Relaxed structures: BaSrZrTiO6

A uniaxial stress strained BaSrZrTiO6 along [001]. Positive strain is tensile. Indices refer to the conventional cell of the ordered crystal (Pmm2). On the tetragonal axes of the simpler crystal in which Sr and Ba aren't told apart, [001] is of the type <001>. The atoms and the rest of the lattice relaxed, so that the only stress is the imposed one.

BaSrZrTiO6 (Pmm2), -1.5% uniaxial strain along [001], relaxed in PBE (VASP):
{"group": "Pmm2", "cell": {"a": 5.773, "b": 5.78, "c": 4.146}, "sites": [["Ba", "1c", 0.5, 0, 0.9949], ["O", "1a", 0, 0, 0.0076], ["O", "1d", 0.5, 0.5, 0.0293], ["O", "4i", 0.2548, 0.2609, 0.5178], ["Sr", "1b", 0, 0.5, 0.9687], ["Ti", "1d", 0.5, 0.5, 0.4669], ["Zr", "1a", 0, 0, 0.5017]]}

BaSrZrTiO6 (Pmm2), -0.75% uniaxial strain along [001], relaxed in PBE (VASP):
{"group": "Pmm2", "cell": {"a": 5.764, "b": 5.771, "c": 4.178}, "sites": [["Ba", "1c", 0.5, 0, 0.9936], ["O", "1a", 0, 0, 0.008], ["O", "1d", 0.5, 0.5, 0.032], ["O", "4i", 0.255, 0.2608, 0.5193], ["Sr", "1b", 0, 0.5, 0.9635], ["Ti", "1d", 0.5, 0.5, 0.4653], ["Zr", "1a", 0, 0, 0.5005]]}

BaSrZrTiO6 (Pmm2), +0.75% uniaxial strain along [001], relaxed in PBE (VASP):
{"group": "Pmm2", "cell": {"a": 5.746, "b": 5.753, "c": 4.241}, "sites": [["Ba", "1c", 0.5, 0, 0.9904], ["O", "1a", 0, 0, 0.0094], ["O", "1d", 0.5, 0.5, 0.0375], ["O", "4i", 0.2554, 0.2606, 0.5227], ["Sr", "1b", 0, 0.5, 0.9526], ["Ti", "1d", 0.5, 0.5, 0.4626], ["Zr", "1a", 0, 0, 0.4969]]}

BaSrZrTiO6 (Pmm2), +1.5% uniaxial strain along [001], relaxed in PBE (VASP):
{"group": "Pmm2", "cell": {"a": 5.737, "b": 5.744, "c": 4.273}, "sites": [["Ba", "1c", 0.5, 0, 0.9884], ["O", "1a", 0, 0, 0.0105], ["O", "1d", 0.5, 0.5, 0.0403], ["O", "4i", 0.2556, 0.2604, 0.5245], ["Sr", "1b", 0, 0.5, 0.9468], ["Ti", "1d", 0.5, 0.5, 0.4615], ["Zr", "1a", 0, 0, 0.4945]]}

BaSrZrTiO6 (Pmm2), +1.5% uniaxial strain along [001], other dimensions held, relaxed in PBE (VASP):
{"group": "Pmm2", "cell": {"a": 5.755, "b": 5.762, "c": 4.273}, "sites": [["Ba", "1c", 0.5, 0, 0.9884], ["O", "1a", 0, 0, 0.0107], ["O", "1d", 0.5, 0.5, 0.0409], ["O", "4i", 0.2555, 0.2603, 0.5245], ["Sr", "1b", 0, 0.5, 0.9455], ["Ti", "1d", 0.5, 0.5, 0.4618], ["Zr", "1a", 0, 0, 0.4948]]}
